Al7P3Sb4 (R3m)

Al7P3Sb4 was modelled from Ga7P3Sb4 (R3m; itself made from GaSb by substitution) by replacing Ga by Al.

Structure relaxed by PBEsol in the program VASP. Relaxed separately: the machine-learned potential PET-MAD-S 1.6+D3(BJ).

Computing times, on virtual CPUs of a shared server
Method | k-points | One run
PBEsol (VASP) | 7×7×7 | 4.1 min on 2 CPUs
PET-MAD-S 1.6+D3(BJ) | n/a | under 1 s on 1 CPU
One run is the wall time to compute the 14-atom cell from scratch, at fixed geometry with those k-points, plus any analysis of its bands, orbitals and charges, which differs between methods.

The formation energy's elemental references include orthorhombic P.

The crystal is trigonal (R3m). Its primitive cell in POSCAR format:
Al7P3Sb4
1.0
0 -2.0725 3.5896
0 -2.0725 -3.5896
23.8063 2.0725 -1.1965
P Al Sb
3 7 4
Direct
0.2071 0.6035 0.8106
0.7886 0.8943 0.6828
0.9339 0.467 0.4009
0.9953 0.9976 0.9929
0.5591 0.2795 0.8386
0.1405 0.5703 0.7108
0.7221 0.8611 0.5832
0.2858 0.1429 0.4287
0.8675 0.4337 0.3012
0.4313 0.7156 0.1469
0.6336 0.3168 0.9503
0.3602 0.1801 0.5403
0.5055 0.7528 0.2583
0.0696 0.0348 0.1044

Property | PBEsol | PET-MAD-S 1.6+D3(BJ)
Band gap (eV) | 0.34 | n/a
Formation energy (eV/atom) | −0.228 | −0.348
Volume per atom (Å³) | 25.30 | 25.06
Bulk modulus (GPa) | n/a | 63
Harmonic-mean hole mass (m_e) | 0.26 | n/a

In PBEsol the valence edge is mainly Sb p. Local-orbital PBEsol in the program CP2K has no result, as it failed a test of convergence. mBJ in the program VASP has no result, as it failed a test of convergence.

At 0 K, PET-MAD-S 1.6+D3(BJ) finds no imaginary vibration in a supercell of 56 atoms.